Relaxed structures: Sn2Ge2S3Se

Biaxial strain was applied to Sn2Ge2S3Se in the (001) plane. Positive strain is tensile. Indices refer to the conventional cell of the ordered crystal (Cm). The atoms and the rest of the lattice relaxed, so that the only stress is the imposed one.

Sn2Ge2S3Se (Cm), relaxed in LDA (CP2K):
{"group": "Cm", "cell": {"a": 13.276, "b": 3.915, "c": 6.839, "beta": 100.03}, "sites": [["Ge", "2a", 0.1364, 0, 0.3792], ["Ge", "2a", 0.3849, 0, 0.1463], ["S", "2a", 0.2366, 0.5, 0.2541], ["S", "2a", 0.2426, 0, 0.7349], ["S", "2a", 0.4953, 0, 0.4768], ["Se", "2a", 0.4883, 0.5, 0.016], ["Sn", "2a", 0.1352, 0.5, 0.877], ["Sn", "2a", 0.3806, 0.5, 0.6158]]}

Sn2Ge2S3Se (Cm), -2% biaxial strain in the (001) plane, relaxed in PBEsol (our DFT code) (doubtful):
{"group": "Cm", "cell": {"a": 13.032, "b": 3.87, "c": 7.073, "beta": 101.65}, "sites": [["Ge", "2a", 0.1188, 0.5, 0.8524], ["Ge", "2a", 0.3689, 0.5, 0.6251], ["S", "2a", 0.0003, 0.5, 0.5266], ["S", "2a", 0.2546, 0.5, 0.2642], ["S", "2a", 0.2595, 0, 0.7441], ["Se", "2a", 0.0101, 0, 0.9786], ["Sn", "2a", 0.1218, 0, 0.386], ["Sn", "2a", 0.366, 0, 0.1231]]}

Sn2Ge2S3Se (Cm), -2% biaxial strain in the (001) plane, relaxed in r2SCAN (our DFT code) (doubtful: it relaxed to a cell whose proportions differ from the given one's by over 8%):
{"group": "Cm", "cell": {"a": 14.24, "b": 3.868, "c": 7.036, "beta": 101.09}, "sites": [["Ge", "2a", 0.1418, 0, 0.3763], ["Ge", "2a", 0.3943, 0, 0.1458], ["S", "2a", 0.2313, 0.5, 0.2599], ["S", "2a", 0.2369, 0, 0.7341], ["S", "2a", 0.4869, 0, 0.4807], ["Se", "2a", 0.4878, 0.5, 0.0193], ["Sn", "2a", 0.1392, 0.5, 0.8715], ["Sn", "2a", 0.3818, 0.5, 0.6124]]}

Sn2Ge2S3Se (Cm), -2% biaxial strain in the (001) plane, relaxed in LDA (CP2K):
{"group": "Cm", "cell": {"a": 13.012, "b": 3.837, "c": 6.977, "beta": 101.42}, "sites": [["Ge", "2a", 0.1186, 0.5, 0.8547], ["Ge", "2a", 0.3673, 0.5, 0.6233], ["S", "2a", 0.0016, 0.5, 0.5254], ["S", "2a", 0.2553, 0.5, 0.2638], ["S", "2a", 0.2604, 0, 0.7448], ["Se", "2a", 0.0105, 0, 0.9806], ["Sn", "2a", 0.1204, 0, 0.3845], ["Sn", "2a", 0.3658, 0, 0.1229]]}

Sn2Ge2S3Se (Cm), -1% biaxial strain in the (001) plane, relaxed in PBEsol (our DFT code) (doubtful):
{"group": "Cm", "cell": {"a": 13.164, "b": 3.91, "c": 6.991, "beta": 100.83}, "sites": [["Ge", "2a", 0.117, 0.5, 0.8523], ["Ge", "2a", 0.3673, 0.5, 0.6243], ["S", "2a", 0.0017, 0.5, 0.5245], ["S", "2a", 0.2554, 0.5, 0.2639], ["S", "2a", 0.261, 0, 0.7446], ["Se", "2a", 0.0105, 0, 0.9803], ["Sn", "2a", 0.1217, 0, 0.3864], ["Sn", "2a", 0.3655, 0, 0.1237]]}

Sn2Ge2S3Se (Cm), -1% biaxial strain in the (001) plane, relaxed in r2SCAN (our DFT code) (doubtful: it relaxed to a cell whose proportions differ from the given one's by over 8%):
{"group": "Cm", "cell": {"a": 14.388, "b": 3.908, "c": 6.943, "beta": 100.01}, "sites": [["Ge", "2a", 0.144, 0, 0.3808], ["Ge", "2a", 0.395, 0, 0.1471], ["S", "2a", 0.2308, 0.5, 0.2569], ["S", "2a", 0.2359, 0, 0.7314], ["S", "2a", 0.4861, 0, 0.4792], ["Se", "2a", 0.4868, 0.5, 0.0142], ["Sn", "2a", 0.1389, 0.5, 0.8755], ["Sn", "2a", 0.3826, 0.5, 0.6149]]}

Sn2Ge2S3Se (Cm), -1% biaxial strain in the (001) plane, relaxed in LDA (CP2K):
{"group": "Cm", "cell": {"a": 13.144, "b": 3.876, "c": 6.898, "beta": 100.64}, "sites": [["Ge", "2a", 0.1166, 0.5, 0.8549], ["Ge", "2a", 0.3652, 0.5, 0.6229], ["S", "2a", 0.0035, 0.5, 0.5232], ["S", "2a", 0.2563, 0.5, 0.263], ["S", "2a", 0.2624, 0, 0.7447], ["Se", "2a", 0.0112, 0, 0.9817], ["Sn", "2a", 0.1197, 0, 0.3853], ["Sn", "2a", 0.365, 0, 0.1242]]}

Sn2Ge2S3Se (Cm), +1% biaxial strain in the (001) plane, relaxed in PBEsol (our DFT code) (doubtful):
{"group": "Cm", "cell": {"a": 13.43, "b": 3.989, "c": 6.873, "beta": 99.66}, "sites": [["Ge", "2a", 0.1365, 0, 0.3794], ["Ge", "2a", 0.3866, 0, 0.1489], ["S", "2a", 0.2364, 0.5, 0.2541], ["S", "2a", 0.2424, 0, 0.7332], ["S", "2a", 0.4955, 0, 0.477], ["Se", "2a", 0.4885, 0.5, 0.0158], ["Sn", "2a", 0.135, 0.5, 0.8771], ["Sn", "2a", 0.3791, 0.5, 0.6146]]}

Sn2Ge2S3Se (Cm), +1% biaxial strain in the (001) plane, relaxed in r2SCAN (our DFT code) (doubtful: it relaxed to a cell whose proportions differ from the given one's by over 8%):
{"group": "Cm", "cell": {"a": 14.688, "b": 3.987, "c": 6.804, "beta": 98.43}, "sites": [["Ge", "2a", 0.1472, 0, 0.3853], ["Ge", "2a", 0.3964, 0, 0.1474], ["S", "2a", 0.2299, 0.5, 0.2535], ["S", "2a", 0.2345, 0, 0.7296], ["S", "2a", 0.4835, 0, 0.4779], ["Se", "2a", 0.4861, 0.5, 0.0096], ["Sn", "2a", 0.1388, 0.5, 0.8788], ["Sn", "2a", 0.3836, 0.5, 0.6178]]}

Sn2Ge2S3Se (Cm), +1% biaxial strain in the (001) plane, relaxed in LDA (CP2K):
{"group": "Cm", "cell": {"a": 13.41, "b": 3.954, "c": 6.782, "beta": 99.45}, "sites": [["Ge", "2a", 0.1379, 0, 0.3809], ["Ge", "2a", 0.386, 0, 0.1466], ["S", "2a", 0.2359, 0.5, 0.253], ["S", "2a", 0.2419, 0, 0.7342], ["S", "2a", 0.4941, 0, 0.477], ["Se", "2a", 0.488, 0.5, 0.014], ["Sn", "2a", 0.1353, 0.5, 0.8777], ["Sn", "2a", 0.381, 0.5, 0.6166]]}

Sn2Ge2S3Se (Cm), +2% biaxial strain in the (001) plane, relaxed in PBEsol (our DFT code):
{"group": "Cm", "cell": {"a": 13.564, "b": 4.028, "c": 6.816, "beta": 99.09}, "sites": [["Ge", "2a", 0.1384, 0, 0.3809], ["Ge", "2a", 0.3882, 0, 0.1492], ["S", "2a", 0.2352, 0.5, 0.2536], ["S", "2a", 0.2413, 0, 0.7323], ["S", "2a", 0.494, 0, 0.4776], ["Se", "2a", 0.4881, 0.5, 0.0143], ["Sn", "2a", 0.1352, 0.5, 0.8773], ["Sn", "2a", 0.3795, 0.5, 0.615]]}

Sn2Ge2S3Se (Cm), +2% biaxial strain in the (001) plane, relaxed in r2SCAN (our DFT code) (doubtful: it relaxed to a cell whose proportions differ from the given one's by over 8%):
{"group": "Cm", "cell": {"a": 14.84, "b": 4.026, "c": 6.738, "beta": 97.64}, "sites": [["Ge", "2a", 0.1484, 0, 0.3869], ["Ge", "2a", 0.3971, 0, 0.1476], ["S", "2a", 0.2291, 0.5, 0.252], ["S", "2a", 0.2337, 0, 0.729], ["S", "2a", 0.4826, 0, 0.4776], ["Se", "2a", 0.4858, 0.5, 0.008], ["Sn", "2a", 0.1388, 0.5, 0.8798], ["Sn", "2a", 0.3844, 0.5, 0.6191]]}

Sn2Ge2S3Se (Cm), +2% biaxial strain in the (001) plane, relaxed in LDA (CP2K):
{"group": "Cm", "cell": {"a": 13.544, "b": 3.993, "c": 6.728, "beta": 98.93}, "sites": [["Ge", "2a", 0.1394, 0, 0.3821], ["Ge", "2a", 0.3876, 0, 0.1469], ["S", "2a", 0.2346, 0.5, 0.2524], ["S", "2a", 0.2411, 0, 0.7337], ["S", "2a", 0.4927, 0, 0.4774], ["Se", "2a", 0.4876, 0.5, 0.0129], ["Sn", "2a", 0.1356, 0.5, 0.8777], ["Sn", "2a", 0.3814, 0.5, 0.6169]]}

Sn2Ge2S3Se (Cm), +2% biaxial strain in the (001) plane, other dimensions held, relaxed in PBEsol (our DFT code) (doubtful):
{"group": "Cm", "cell": {"a": 13.563, "b": 4.028, "c": 6.935, "beta": 100.45}, "sites": [["Ge", "2a", 0.1375, 0, 0.3786], ["Ge", "2a", 0.3891, 0, 0.147], ["S", "2a", 0.2344, 0.5, 0.2566], ["S", "2a", 0.2414, 0, 0.7343], ["S", "2a", 0.4933, 0, 0.4782], ["Se", "2a", 0.4886, 0.5, 0.0172], ["Sn", "2a", 0.1364, 0.5, 0.8752], ["Sn", "2a", 0.3792, 0.5, 0.6128]]}

Sn2Ge2S3Se (Cm), +2% biaxial strain in the (001) plane, other dimensions held, relaxed in r2SCAN (our DFT code) (doubtful: it relaxed to a cell whose proportions differ from the given one's by over 8%):
{"group": "Cm", "cell": {"a": 14.828, "b": 4.026, "c": 6.876, "beta": 99.4}, "sites": [["Ge", "2a", 0.1475, 0, 0.3844], ["Ge", "2a", 0.3981, 0, 0.1457], ["S", "2a", 0.2285, 0.5, 0.2555], ["S", "2a", 0.2335, 0, 0.7303], ["S", "2a", 0.482, 0, 0.4788], ["Se", "2a", 0.4864, 0.5, 0.0114], ["Sn", "2a", 0.1399, 0.5, 0.8774], ["Sn", "2a", 0.3841, 0.5, 0.6167]]}

Sn2Ge2S3Se (Cm), +2% biaxial strain in the (001) plane, other dimensions held, relaxed in LDA (CP2K):
{"group": "Cm", "cell": {"a": 13.542, "b": 3.993, "c": 6.843, "beta": 100.22}, "sites": [["Ge", "2a", 0.1388, 0, 0.3801], ["Ge", "2a", 0.3884, 0, 0.1453], ["S", "2a", 0.234, 0.5, 0.2552], ["S", "2a", 0.2409, 0, 0.7349], ["S", "2a", 0.4921, 0, 0.4778], ["Se", "2a", 0.4879, 0.5, 0.0154], ["Sn", "2a", 0.1366, 0.5, 0.8761], ["Sn", "2a", 0.3812, 0.5, 0.6151]]}
